Relaxed structures: Hg10SSeTe8

In Hg10SSeTe8, one Te atom in 16 (site 7 of 8) was replaced by P, Sb or Bi. All runs used one cell of 40 atoms, in which the atoms and the lattice relaxed.

Hg10SSeTe8 (P1), relaxed in PBE0:
40
Lattice="0.5532 4.5584 -7.915 -0.5539 4.56 7.9159 18.6834 -2.2811 0.0144" pbc="T T T"
Te 12.703 2.278 -5.734
Hg 15.556 2.279 -5.588
Te 4.966 4.558 -4.938
Hg 7.783 4.558 -4.731
Se 16.142 4.558 -4.141
Hg 18.803 4.557 -3.968
Te 8.727 2.279 -3.355
Hg 11.566 2.278 -3.162
Te 0.975 4.559 -2.563
Hg 3.781 4.558 -2.372
Te 12.423 -0.001 -1.737
Te 12.422 4.558 -1.737
Hg 15.247 0 -1.486
Hg 15.247 4.559 -1.486
Te 4.712 2.279 -0.99
Te 4.711 6.838 -0.99
Hg 7.534 2.279 -0.804
Hg 7.534 6.838 -0.804
S 15.88 2.278 -0.186
S 15.879 6.838 -0.186
Hg 18.442 2.278 0.001
Hg 18.442 6.837 0.001
Te 8.403 -0.001 0.612
Te 8.403 4.559 0.613
Hg 11.213 -0.001 0.819
Hg 11.213 4.558 0.819
Te 0.698 2.28 1.363
Te 0.698 6.839 1.363
Hg 3.52 2.279 1.563
Hg 3.519 6.839 1.563
Te 12.15 2.278 2.181
Hg 15.003 2.28 2.328
Te 4.413 4.559 2.978
Hg 7.23 4.559 3.184
Se 15.589 4.558 3.774
Hg 18.25 4.558 3.948
Te 8.173 2.279 4.561
Hg 11.012 2.279 4.753
Te 0.421 4.559 5.353
Hg 3.228 4.559 5.543

P substituting for Te (site 7 of 8) in Hg10SSeTe8 (P1), 1 in 16, relaxed in r2SCAN:
40
Lattice="0.551 4.5204 -7.826 -0.5741 4.5828 7.8605 18.6229 -2.3233 -0.02" pbc="T T T"
Te 12.672 2.224 -5.684
Hg 15.533 2.201 -5.549
Te 4.896 4.472 -4.851
Hg 7.698 4.55 -4.703
Se 16.086 4.487 -4.113
Hg 18.748 4.493 -3.933
Te 8.657 2.238 -3.331
Hg 11.459 2.243 -3.141
Te 1.033 4.541 -2.518
Hg 3.86 4.804 -2.164
Te 12.396 -0.028 -1.738
Te 12.38 4.509 -1.721
Hg 15.231 -0.055 -1.502
Hg 15.215 4.497 -1.475
Te 4.647 2.26 -1.05
P 4.665 6.812 -0.964
Hg 7.443 2.255 -0.756
Hg 7.123 6.803 -0.824
S 15.824 2.225 -0.203
S 15.82 6.776 -0.189
Hg 18.382 2.237 -0.011
Hg 18.38 6.777 0.007
Te 8.332 -0.076 0.558
Te 8.318 4.583 0.576
Hg 11.128 -0.028 0.792
Hg 11.113 4.548 0.807
Hg 3.65 6.838 1.297
Te 0.74 2.275 1.352
Te 0.764 6.823 1.358
Hg 3.615 2.281 1.565
Te 12.074 2.259 2.152
Hg 14.937 2.245 2.292
Te 4.334 4.601 2.989
Hg 7.132 4.514 3.144
Se 15.566 4.512 3.733
Hg 18.239 4.529 3.898
Te 8.092 2.269 4.566
Hg 10.921 2.275 4.724
Te 0.473 4.561 5.322
Hg 3.293 4.308 5.678

P substituting for Te (site 7 of 8) in Hg10SSeTe8 (P1), 1 in 16, relaxed in PBEsol:
40
Lattice="0.5477 4.489 -7.7704 -0.5604 4.5169 7.7856 18.448 -2.2775 -0.0072" pbc="T T T"
Te 12.552 2.224 -5.632
Hg 15.383 2.213 -5.505
Te 4.855 4.439 -4.823
Hg 7.634 4.514 -4.67
Se 15.939 4.474 -4.079
Hg 18.578 4.471 -3.9
Te 8.577 2.231 -3.304
Hg 11.356 2.235 -3.107
Te 1.036 4.501 -2.505
Hg 3.837 4.747 -2.17
Te 12.279 -0.016 -1.723
Te 12.268 4.483 -1.713
Hg 15.09 -0.026 -1.481
Hg 15.079 4.474 -1.464
Te 4.607 2.244 -1.04
P 4.63 6.745 -0.967
Hg 7.377 2.237 -0.755
Hg 7.075 6.742 -0.809
S 15.679 2.227 -0.197
S 15.681 6.729 -0.195
Hg 18.215 2.234 -0.013
Hg 18.217 6.72 -0.006
Te 8.259 -0.065 0.559
Te 8.246 4.541 0.567
Hg 11.034 -0.024 0.785
Hg 11.018 4.506 0.79
Te 0.734 2.251 1.337
Te 0.766 6.752 1.337
Hg 3.612 6.759 1.278
Hg 3.565 2.254 1.549
Te 11.963 2.243 2.134
Hg 14.799 2.241 2.275
Te 4.301 4.554 2.955
Hg 7.077 4.466 3.11
Se 15.428 4.483 3.701
Hg 18.077 4.484 3.87
Te 8.01 2.245 4.534
Hg 10.809 2.248 4.677
Te 0.487 4.501 5.272
Hg 3.284 4.26 5.61

Sb substituting for Te (site 7 of 8) in Hg10SSeTe8 (P1), 1 in 16, spin-polarized, relaxed in r2SCAN:
40
Lattice="0.559 4.5618 -7.8887 -0.5631 4.563 7.8891 18.7809 -2.2896 0.0037" pbc="T T T"
Te 12.782 2.284 -5.718
Hg 15.644 2.292 -5.593
Te 4.997 4.537 -4.903
Hg 7.825 4.585 -4.722
Se 16.239 4.555 -4.14
Hg 18.908 4.552 -3.97
Te 8.768 2.278 -3.349
Hg 11.6 2.28 -3.158
Te 0.968 4.533 -2.575
Hg 3.768 4.639 -2.314
Te 12.501 0.004 -1.732
Te 12.511 4.552 -1.732
Hg 15.33 -0.007 -1.452
Hg 15.342 4.547 -1.495
Te 4.743 2.283 -1.021
Sb 4.73 6.841 -1
Hg 7.574 2.282 -0.776
Hg 7.434 6.83 -0.839
S 15.981 2.271 -0.198
S 15.966 6.836 -0.198
Hg 18.55 2.268 0
Hg 18.533 6.837 -0.002
Te 8.451 -0.027 0.593
Te 8.472 4.581 0.596
Hg 11.248 -0.004 0.811
Hg 11.278 4.555 0.824
Te 0.754 2.278 1.356
Te 0.701 6.845 1.378
Hg 3.544 6.845 1.466
Hg 3.613 2.281 1.568
Te 12.239 2.267 2.16
Hg 15.099 2.26 2.295
Te 4.438 4.588 2.984
Hg 7.266 4.533 3.162
Se 15.592 4.557 3.751
Hg 18.227 4.549 3.906
Te 8.256 2.279 4.557
Hg 11.1 2.278 4.731
Te 0.41 4.587 5.317
Hg 3.215 4.486 5.577

Sb substituting for Te (site 7 of 8) in Hg10SSeTe8 (P1), 1 in 16, spin-polarized, relaxed in PBEsol:
40
Lattice="0.5538 4.518 -7.8144 -0.5576 4.5176 7.8139 18.6114 -2.2666 0.0046" pbc="T T T"
Te 12.665 2.261 -5.66
Hg 15.5 2.27 -5.541
Te 4.953 4.493 -4.863
Hg 7.752 4.535 -4.682
Se 16.085 4.511 -4.099
Hg 18.731 4.506 -3.927
Te 8.687 2.256 -3.316
Hg 11.492 2.256 -3.122
Te 0.973 4.491 -2.548
Hg 3.75 4.587 -2.3
Te 12.388 0.002 -1.717
Te 12.396 4.51 -1.719
Hg 15.208 4.506 -1.478
Hg 15.198 -0.006 -1.446
Te 4.7 2.259 -1.008
Sb 4.699 6.777 -0.987
Hg 7.498 2.258 -0.77
Hg 7.39 6.768 -0.815
S 15.829 2.25 -0.199
S 15.814 6.771 -0.199
Hg 18.375 2.248 -0.006
Hg 18.359 6.768 -0.007
Te 8.386 -0.021 0.59
Te 8.399 4.532 0.591
Hg 11.161 0 0.806
Hg 11.181 4.509 0.811
Te 0.741 2.256 1.342
Te 0.694 6.777 1.365
Hg 3.502 6.776 1.459
Hg 3.561 2.258 1.552
Te 12.131 2.249 2.147
Hg 14.965 2.239 2.272
Te 4.398 4.543 2.951
Hg 7.199 4.493 3.129
Se 15.449 4.514 3.714
Hg 18.068 4.507 3.876
Te 8.171 2.255 4.514
Hg 10.98 2.255 4.688
Te 0.414 4.54 5.268
Hg 3.192 4.448 5.514

Bi substituting for Te (site 7 of 8) in Hg10SSeTe8 (P1), 1 in 16, spin-polarized, relaxed in r2SCAN:
40
Lattice="0.5577 4.5645 -7.9053 -0.562 4.564 7.9047 18.8377 -2.2909 0.0108" pbc="T T T"
Te 12.817 2.288 -5.726
Hg 15.678 2.299 -5.602
Te 5.03 4.547 -4.915
Hg 7.868 4.586 -4.722
Se 16.288 4.556 -4.142
Te 8.806 2.279 -3.354
Hg 11.648 2.28 -3.159
Te 0.939 4.529 -2.583
Hg 3.732 4.559 -2.364
Te 12.536 0.003 -1.727
Te 12.551 4.555 -1.729
Hg 15.38 4.548 -1.495
Hg 15.364 -0.004 -1.442
Te 4.779 2.283 -1
Bi 4.755 6.844 -1.019
Hg 7.63 2.284 -0.78
Hg 7.544 6.829 -0.835
S 16.029 2.272 -0.193
S 16.006 6.841 -0.192
Hg 18.599 2.268 0.011
Hg 18.573 6.842 0.01
Te 8.491 -0.018 0.606
Te 8.52 4.571 0.611
Hg 11.287 0.001 0.821
Hg 11.329 4.551 0.837
Te 0.755 2.278 1.358
Te 0.676 6.849 1.389
Hg 3.511 6.847 1.524
Hg 3.607 2.282 1.579
Te 12.296 2.264 2.166
Hg 15.155 2.256 2.302
Te 4.47 4.583 2.99
Hg 7.31 4.536 3.176
Se 15.606 4.56 3.764
Hg 18.401 -0.011 3.925
Hg 18.235 4.552 3.914
Te 8.313 2.279 4.556
Hg 11.16 2.278 4.735
Te 0.376 4.595 5.326
Hg 3.173 4.566 5.544

Bi substituting for Te (site 7 of 8) in Hg10SSeTe8 (P1), 1 in 16, spin-polarized, relaxed in PBEsol:
40
Lattice="0.5546 4.5248 -7.8282 -0.5585 4.522 7.8263 18.652 -2.2698 0.0059" pbc="T T T"
Te 12.688 2.267 -5.671
Hg 15.523 2.279 -5.554
Te 4.98 4.508 -4.873
Hg 7.788 4.538 -4.684
Se 16.119 4.516 -4.106
Hg 18.767 4.511 -3.941
Te 8.718 2.26 -3.321
Hg 11.531 2.259 -3.126
Te 0.944 4.491 -2.559
Hg 3.715 4.522 -2.345
Te 12.412 0.001 -1.716
Te 12.426 4.517 -1.72
Hg 15.237 4.511 -1.479
Hg 15.221 -0.003 -1.442
Te 4.726 2.262 -0.993
Bi 4.722 6.786 -0.999
Hg 7.536 2.262 -0.776
Hg 7.499 6.772 -0.815
S 15.865 2.252 -0.199
S 15.844 6.78 -0.198
Hg 18.413 2.248 -0.002
Hg 18.39 6.78 -0.002
Te 8.415 -0.011 0.6
Te 8.437 4.525 0.602
Hg 11.19 0.005 0.809
Hg 11.222 4.508 0.818
Te 0.741 2.258 1.345
Te 0.667 6.787 1.374
Hg 3.466 6.784 1.52
Hg 3.559 2.261 1.56
Te 12.175 2.247 2.148
Hg 15.006 2.236 2.273
Te 4.425 4.54 2.954
Hg 7.234 4.502 3.139
Se 15.448 4.52 3.72
Hg 18.061 4.512 3.879
Te 8.217 2.258 4.506
Hg 11.028 2.256 4.688
Te 0.38 4.551 5.271
Hg 3.153 4.522 5.482

Bi substituting for Te (site 7 of 8) in Hg10SSeTe8 (P1), 1 in 16, spin-polarized, relaxed in PBE0:
40
Lattice="0.5593 4.563 -7.8846 -0.5573 4.554 7.8796 18.805 -2.2752 0.0134" pbc="T T T"
Te 12.785 2.293 -5.708
Hg 15.634 2.302 -5.576
Te 5.022 4.551 -4.912
Hg 7.868 4.581 -4.715
Se 16.273 4.565 -4.133
Te 8.782 2.283 -3.342
Hg 11.623 2.285 -3.146
Te 0.948 4.54 -2.571
Hg 3.739 4.546 -2.37
Te 12.509 0.008 -1.729
Te 12.523 4.558 -1.731
Hg 15.33 0.01 -1.456
Hg 15.345 4.559 -1.5
Te 4.763 2.281 -0.995
Bi 4.764 6.833 -1.011
Hg 7.612 2.287 -0.775
Hg 7.554 6.833 -0.818
S 16.005 2.281 -0.189
S 15.992 6.845 -0.19
Hg 18.568 2.28 0.014
Hg 18.553 6.844 0.003
Te 8.481 -0.006 0.604
Te 8.504 4.568 0.604
Hg 11.282 0.007 0.815
Hg 11.312 4.552 0.826
Te 0.742 2.276 1.353
Te 0.684 6.841 1.373
Hg 3.509 6.834 1.532
Hg 3.58 2.284 1.572
Te 12.255 2.272 2.167
Hg 15.097 2.269 2.303
Te 4.467 4.572 2.97
Hg 7.308 4.539 3.16
Se 15.628 4.562 3.75
Hg 18.378 0.009 3.925
Hg 18.262 4.559 3.915
Te 8.276 2.279 4.542
Hg 11.113 2.276 4.729
Te 0.399 4.583 5.314
Hg 3.198 4.554 5.518
